Relaxed structures: SnS2

The crystal structure of SnS2 was changed from P63mc to Fd-3m, I-42d, octahedral (1T) or trigonal prismatic (2H). The composition was held, and the atoms and the lattice relaxed within each structure's symmetry.

SnS2 (I-42d), relaxed in PBE+D3(BJ):
{"group": "I-42d", "cell": {"a": 5.511, "c": 10.487}, "sites": [["S", "8d", 0.2274, 0.25, 0.625], ["Sn", "4a", 0, 0, 0]]}
